Computed properties of Ta3AgAu2Zn6 (Cmmm)

This crystal was built from TaCuZn2 (P4/mmm) by replacing 66.7% of the Cu by Au in an ordered pattern, then replacing Cu by Ag.

How was it computed?
The geometry is from r2SCAN (our DFT code, 500 eV cutoff) under symmetry constraints. Values from the hybrid HSE06 (our DFT code) and PBEsol (our DFT code) follow a separate relaxation.

Computing times, on virtual CPUs of a shared AMD EPYC server
Method | k-points | One run
r2SCAN (our DFT code) | 8×8×4 | 2.1 min on 1 CPU
PBEsol (our DFT code) | 8×8×4 | 79 s on 1 CPU
r2SCAN+rVV10 (our DFT code) | 8×8×4 | 65 s on 1 CPU
rMS-RPBEl (VASP) | 8×8×4 | not given
HSE06 (our DFT code) | 8×8×4 | 60 s on 12 CPUs
One run is the wall time to compute the 12-atom cell from scratch, at fixed geometry with those k-points, plus any analysis of its bands, orbitals and charges, which differs between methods.

HSE06 tends to make a metal's bands too wide and its moments too large, so a GGA is often nearer to measurement. The density of states is a broadened average over interpolated bands, and can be 20% or more from the value at the Fermi level itself.

Where are the atoms?
The crystal is orthorhombic (Cmmm). Its primitive cell in extended XYZ format, in Å:
12
Lattice="2.873 2.873 0 -2.8495 5.7225 0 0 0 7.6341" pbc="T T T"
Au -2.832 5.705 3.817
Au -0.009 2.882 3.817
Ag 0.016 5.73 3.817
Zn 1.433 1.44 1.958
Zn 1.448 4.298 1.958
Zn -1.421 4.294 1.952
Zn 1.433 1.44 5.676
Zn 1.448 4.298 5.676
Zn -1.421 4.294 5.682
Ta -2.848 5.721 0
Ta 0.006 2.867 0
Ta 0.016 5.73 0

What does the calculation predict?
Property | Method and value
Formation energy (eV/atom) | r2SCAN gives −0.093, HSE06 gives −0.095, PBEsol gives −0.092
Volume per atom (Å³) | r2SCAN gives 15.67, HSE06 gives 15.96, PBEsol gives 15.38
Bulk modulus (GPa) | r2SCAN gives 148, HSE06 gives 136, PBEsol gives 154
Density of states within 0.4 eV of E_F (states/eV per atom) | r2SCAN gives 0.35, HSE06 gives 0.31, PBEsol gives 0.37

It has no band gap in r2SCAN. It has none in HSE06 either. TM in the program VASP has no result, as its relaxation didn't settle in 14 steps.

What is known of its stability?
At 0 K, PBEsol finds no imaginary vibration at the zone centre, though the machine-learned potential PET-OMat-S finds a vibration that is very soft or unstable.